Relaxed structures: MgZnSn2O6

Biaxial strain was applied to MgZnSn2O6 in the (0001) plane. Positive strain is tensile. The atoms and the rest of the lattice relaxed, so that the only stress is the imposed one.

MgZnSn2O6 (R3), +1.2% biaxial strain in the (0001) plane, relaxed in PBEsol (VASP):
{"group": "R3", "cell": {"a": 5.357, "c": 13.96}, "sites": [["Mg", "3a", 0, 0, 0.3585], ["O", "9b", 0.0035, 0.3042, 0.7527], ["O", "9b", 0.0393, 0.6761, 0.9171], ["Sn", "3a", 0, 0, 0.1469], ["Sn", "3a", 0, 0, 0.851], ["Zn", "3a", 0, 0, 0.6339]]}

MgZnSn2O6 (R3), +2.4% biaxial strain in the (0001) plane, relaxed in PBEsol (VASP):
{"group": "R3", "cell": {"a": 5.42, "c": 13.829}, "sites": [["Mg", "3a", 0, 0, 0.3599], ["O", "9b", 0.0049, 0.3048, 0.7529], ["O", "9b", 0.0394, 0.6763, 0.9172], ["Sn", "3a", 0, 0, 0.1467], ["Sn", "3a", 0, 0, 0.8512], ["Zn", "3a", 0, 0, 0.6322]]}

MgZnSn2O6 (R3), +3.6% biaxial strain in the (0001) plane, relaxed in PBEsol (VASP):
{"group": "R3", "cell": {"a": 5.484, "c": 13.704}, "sites": [["Mg", "3a", 0, 0, 0.3613], ["O", "9b", 0.0061, 0.3054, 0.753], ["O", "9b", 0.0392, 0.6764, 0.9171], ["Sn", "3a", 0, 0, 0.1466], ["Sn", "3a", 0, 0, 0.8512], ["Zn", "3a", 0, 0, 0.6306]]}

MgZnSn2O6 (R3), +3.6% biaxial strain in the (0001) plane, other dimensions held, relaxed in PBEsol (VASP):
{"group": "R3", "cell": {"a": 5.484, "c": 14.097}, "sites": [["Mg", "3a", 0, 0, 0.3605], ["O", "9b", 0.0071, 0.3065, 0.7541], ["O", "9b", 0.039, 0.6771, 0.9164], ["Sn", "3a", 0, 0, 0.1482], ["Sn", "3a", 0, 0, 0.8496], ["Zn", "3a", 0, 0, 0.6304]]}
